Relaxed structures: MgAlNO

In MgAlNO, one Mg atom in 8 was replaced by Ca or Cu. All runs used one cell of 32 atoms, in which the atoms and the lattice relaxed.

MgAlNO (Pca21), relaxed in PBEsol:
{"group": "Pca2_1", "cell": {"a": 5.54, "b": 6.37, "c": 5.069}, "sites": [["Al", "4a", 0.0865, 0.3856, 0.0064], ["Mg", "4a", 0.0829, 0.8653, 0.9991], ["N", "4a", 0.0977, 0.3895, 0.6366], ["O", "4a", 0.0671, 0.8621, 0.6004]]}

MgAlNO (Pca21), relaxed in r2SCAN:
{"group": "Pca2_1", "cell": {"a": 5.525, "b": 6.355, "c": 5.062}, "sites": [["Al", "4a", 0.0867, 0.3857, 0.0059], ["Mg", "4a", 0.0829, 0.8657, 0.9992], ["N", "4a", 0.0976, 0.3895, 0.6366], ["O", "4a", 0.067, 0.8618, 0.6008]]}

MgAlNO (Pca21), relaxed in r2SCAN+rVV10:
{"group": "Pca2_1", "cell": {"a": 5.518, "b": 6.344, "c": 5.054}, "sites": [["Al", "4a", 0.0867, 0.6145, 0.006], ["Mg", "4a", 0.0831, 0.1341, 0.9992], ["N", "4a", 0.0974, 0.6107, 0.6364], ["O", "4a", 0.0672, 0.138, 0.6009]]}

Ca substituting for Mg in MgAlNO (Pca21), 1 in 8, relaxed in HSE06:
32
Lattice="-5.578 -0.0056 -5.0923 5.5621 0.0259 -5.075 -0.026 -6.4022 -5.0709" pbc="T T T"
Al -0.536 -3.876 -12.64
O 0.348 -5.486 -12.246
Mg 0.437 -5.511 -10.169
Al -2.297 -3.936 -10.113
Al 3.219 -3.857 -10.124
Al 0.435 -2.453 -10.117
O 2.407 -5.487 -9.701
O -0.506 -0.99 -9.566
O -2.981 -5.531 -9.547
N -0.552 -3.888 -9.5
N 2.183 -2.442 -9.456
Mg 2.312 -5.527 -7.683
Mg -3.214 -5.545 -7.56
Al -0.503 -3.92 -7.639
Al -3.302 -2.467 -7.585
Al 2.277 -2.464 -7.578
Mg -0.495 -0.875 -7.574
O 0.341 -5.522 -7.287
O -2.458 -0.876 -7.107
O 3.151 -0.898 -7.09
N -2.242 -3.875 -6.92
N 3.282 -3.91 -6.9
N -5.052 -2.476 -6.915
N 0.527 -2.517 -6.917
Mg -2.299 -0.88 -5.084
Mg 3.199 -0.897 -5.071
Ca 0.472 -5.552 -5.04
Al 0.456 -2.446 -5.049
O -0.353 -0.854 -4.635
N 2.198 -2.524 -4.369
N -0.648 -3.753 -4.32
Mg -0.478 -0.877 -2.615

Ca substituting for Mg in MgAlNO (Pca21), 1 in 8, relaxed in PBEsol:
32
Lattice="-5.5927 -0.0058 -5.1017 5.5772 0.0259 -5.0847 -0.026 -6.4171 -5.0806" pbc="T T T"
Al -0.535 -3.888 -12.664
O 0.35 -5.5 -12.267
Mg 0.438 -5.524 -10.187
Al -2.306 -3.944 -10.133
Al 3.229 -3.869 -10.143
Al 0.438 -2.457 -10.137
O 2.411 -5.502 -9.72
O -2.998 -5.544 -9.567
O -0.503 -0.984 -9.586
N -0.555 -3.897 -9.518
N 2.19 -2.449 -9.475
Mg 2.318 -5.54 -7.694
Al -0.504 -3.929 -7.651
Mg -3.225 -5.558 -7.573
Al -3.31 -2.472 -7.599
Al 2.284 -2.469 -7.593
Mg -0.495 -0.875 -7.586
O 0.344 -5.536 -7.294
O -2.462 -0.877 -7.122
O 3.161 -0.898 -7.104
N -2.247 -3.885 -6.935
N 3.292 -3.919 -6.915
N -5.064 -2.482 -6.929
N 0.529 -2.522 -6.932
Ca 0.474 -5.565 -5.051
Al 0.459 -2.453 -5.059
Mg -2.309 -0.883 -5.093
Mg 3.208 -0.898 -5.08
O -0.356 -0.856 -4.643
N 2.205 -2.528 -4.378
N -0.645 -3.77 -4.332
Mg -0.479 -0.88 -2.616

Ca substituting for Mg in MgAlNO (Pca21), 1 in 8, relaxed in r2SCAN:
32
Lattice="-5.5809 -0.0061 -5.0969 5.5647 0.0264 -5.0792 -0.0267 -6.405 -5.0753" pbc="T T T"
Al -0.538 -3.878 -12.653
O 0.348 -5.487 -12.255
Mg 0.436 -5.515 -10.175
Al -2.298 -3.937 -10.124
Al 3.221 -3.859 -10.135
Al 0.436 -2.453 -10.128
O 2.407 -5.489 -9.708
O -2.98 -5.533 -9.551
O -0.507 -0.991 -9.571
N -0.553 -3.888 -9.509
N 2.184 -2.443 -9.465
Mg 2.313 -5.531 -7.688
Mg -3.217 -5.55 -7.564
Al -0.506 -3.921 -7.647
Al -3.305 -2.468 -7.593
Al 2.275 -2.465 -7.586
Mg -0.495 -0.873 -7.577
O 0.341 -5.524 -7.297
O -2.459 -0.877 -7.112
O 3.152 -0.899 -7.094
N -2.244 -3.877 -6.927
N 3.283 -3.912 -6.907
N -5.056 -2.477 -6.922
N 0.526 -2.518 -6.924
Al 0.458 -2.448 -5.056
Mg -2.302 -0.88 -5.087
Mg 3.2 -0.895 -5.074
Ca 0.475 -5.556 -5.045
O -0.354 -0.856 -4.638
N 2.199 -2.525 -4.373
N -0.647 -3.756 -4.326
Mg -0.479 -0.876 -2.616

Ca substituting for Mg in MgAlNO (Pca21), 1 in 8, relaxed in r2SCAN+rVV10:
32
Lattice="-5.5743 -0.0066 -5.088 5.5577 0.0274 -5.0698 -0.0279 -6.3929 -5.0659" pbc="T T T"
Al -0.538 -3.871 -12.629
O 0.348 -5.478 -12.232
Mg 0.435 -5.505 -10.157
Al -2.296 -3.931 -10.105
Al 3.216 -3.852 -10.116
Al 0.434 -2.446 -10.109
O 2.401 -5.479 -9.692
O -0.51 -0.987 -9.552
O -2.976 -5.524 -9.532
N -0.552 -3.881 -9.493
N 2.181 -2.436 -9.448
Mg 2.308 -5.521 -7.675
Al -0.506 -3.915 -7.633
Al -3.302 -2.462 -7.579
Al 2.272 -2.459 -7.572
Mg -0.496 -0.869 -7.562
Mg -3.215 -5.541 -7.548
O 0.341 -5.515 -7.284
O -2.457 -0.874 -7.099
O 3.149 -0.896 -7.08
N -2.243 -3.87 -6.916
N 3.277 -3.906 -6.895
N -5.051 -2.471 -6.91
N 0.524 -2.512 -6.913
Mg -2.299 -0.878 -5.078
Mg 3.195 -0.891 -5.064
Ca 0.476 -5.547 -5.036
Al 0.456 -2.443 -5.047
O -0.355 -0.853 -4.631
N 2.196 -2.519 -4.366
N -0.647 -3.75 -4.318
Mg -0.48 -0.873 -2.612

Cu substituting for Mg in MgAlNO (Pca21), 1 in 8, spin-polarized, relaxed in HSE06:
32
Lattice="-5.5222 0.0006 -5.0614 5.5094 0.0174 -5.0474 -0.0161 -6.3496 -5.043" pbc="T T T"
Al -0.485 -3.9 -12.576
O 0.344 -5.462 -12.092
Mg 0.432 -5.502 -10.079
Al -2.296 -3.888 -10.079
Al 3.206 -3.903 -10.079
Al 0.469 -2.435 -10.075
O -3.116 -5.454 -9.584
O 2.37 -5.461 -9.577
O -0.391 -0.888 -9.592
N -0.551 -3.86 -9.423
N 2.219 -2.464 -9.414
Mg -3.242 -5.495 -7.591
Mg 2.273 -5.483 -7.551
Al -0.498 -3.885 -7.556
Al -3.245 -2.439 -7.554
Mg -0.464 -0.834 -7.594
Al 2.269 -2.434 -7.545
O 0.331 -5.453 -7.101
O -2.401 -0.868 -7.074
O 3.107 -0.862 -7.066
N -2.238 -3.874 -6.892
N 3.288 -3.861 -6.89
N -4.989 -2.475 -6.9
N 0.523 -2.462 -6.892
Mg -2.317 -0.848 -5.061
Mg 3.217 -0.837 -5.054
Cu 0.404 -5.432 -5.038
Al 0.484 -2.441 -5.03
O -0.383 -0.893 -4.533
N -0.53 -3.901 -4.37
N 2.215 -2.458 -4.361
Mg -0.468 -0.849 -2.512

Cu substituting for Mg in MgAlNO (Pca21), 1 in 8, spin-polarized, relaxed in PBEsol:
32
Lattice="-5.5397 0.0023 -5.067 5.5207 0.0187 -5.0462 -0.019 -6.3725 -5.0434" pbc="T T T"
Al -0.484 -3.92 -12.577
O 0.34 -5.483 -12.085
Mg 0.427 -5.524 -10.07
Al -2.31 -3.902 -10.085
Al 3.204 -3.927 -10.081
Al 0.467 -2.443 -10.081
O -3.125 -5.473 -9.601
O 2.366 -5.482 -9.564
O -0.391 -0.893 -9.605
N -0.557 -3.872 -9.429
N 2.221 -2.475 -9.419
Mg -3.26 -5.516 -7.609
Al -0.507 -3.895 -7.554
Al -3.252 -2.445 -7.562
Mg -0.464 -0.83 -7.604
Mg 2.27 -5.502 -7.526
Al 2.273 -2.44 -7.546
O 0.32 -5.467 -7.096
O -2.406 -0.87 -7.081
O 3.107 -0.86 -7.07
N -2.254 -3.892 -6.9
N 3.298 -3.871 -6.898
N -5.002 -2.485 -6.913
N 0.52 -2.466 -6.898
Mg -2.328 -0.85 -5.062
Mg 3.227 -0.83 -5.05
Cu 0.379 -5.457 -5.043
Al 0.486 -2.445 -5.031
O -0.386 -0.895 -4.528
N -0.54 -3.901 -4.374
N 2.223 -2.462 -4.366
Mg -0.472 -0.851 -2.5

Cu substituting for Mg in MgAlNO (Pca21), 1 in 8, spin-polarized, relaxed in r2SCAN:
32
Lattice="-5.5249 0.0001 -5.0665 5.5101 0.0198 -5.0503 -0.0187 -6.352 -5.0458" pbc="T T T"
Al -0.486 -3.904 -12.581
O 0.342 -5.463 -12.093
Mg 0.428 -5.506 -10.077
Al -2.299 -3.888 -10.089
Al 3.202 -3.908 -10.09
Al 0.468 -2.433 -10.086
O -3.115 -5.454 -9.592
O 2.367 -5.462 -9.578
O -0.394 -0.889 -9.598
N -0.553 -3.858 -9.433
N 2.219 -2.465 -9.422
Mg -3.248 -5.501 -7.601
Al -0.503 -3.886 -7.564
Al -3.247 -2.439 -7.564
Al 2.267 -2.434 -7.552
Mg -0.464 -0.83 -7.601
Mg 2.269 -5.486 -7.547
O 0.327 -5.452 -7.112
O -2.401 -0.87 -7.078
O 3.105 -0.861 -7.07
N -2.243 -3.877 -6.9
N 3.288 -3.861 -6.897
N -4.991 -2.477 -6.908
N 0.521 -2.462 -6.898
Mg -2.321 -0.847 -5.064
Mg 3.218 -0.831 -5.056
Cu 0.4 -5.439 -5.039
Al 0.486 -2.439 -5.037
O -0.386 -0.895 -4.534
N -0.537 -3.894 -4.37
N 2.215 -2.457 -4.365
Mg -0.47 -0.846 -2.509

Cu substituting for Mg in MgAlNO (Pca21), 1 in 8, spin-polarized, relaxed in r2SCAN+rVV10:
32
Lattice="-5.5172 0.0001 -5.0573 5.5025 0.0196 -5.0412 -0.0186 -6.3408 -5.0368" pbc="T T T"
Al -0.485 -3.898 -12.559
O 0.342 -5.454 -12.07
Mg 0.429 -5.498 -10.059
Al -2.296 -3.882 -10.071
Al 3.198 -3.902 -10.072
Al 0.468 -2.428 -10.068
O 2.362 -5.454 -9.559
O -3.112 -5.446 -9.575
O -0.394 -0.886 -9.58
N -0.552 -3.853 -9.417
N 2.217 -2.459 -9.406
Mg -3.245 -5.492 -7.587
Al -0.502 -3.88 -7.55
Mg -0.464 -0.827 -7.587
Mg 2.266 -5.478 -7.533
Al -3.242 -2.434 -7.55
Al 2.264 -2.429 -7.539
O 0.328 -5.444 -7.098
O -2.397 -0.867 -7.065
O 3.101 -0.858 -7.057
N -2.241 -3.872 -6.888
N 3.282 -3.855 -6.885
N -4.985 -2.471 -6.897
N 0.519 -2.456 -6.887
Mg -2.317 -0.844 -5.055
Cu 0.401 -5.432 -5.032
Al 0.485 -2.434 -5.027
Mg 3.215 -0.828 -5.047
O -0.387 -0.892 -4.524
N -0.535 -3.889 -4.363
N 2.213 -2.451 -4.358
Mg -0.47 -0.843 -2.504
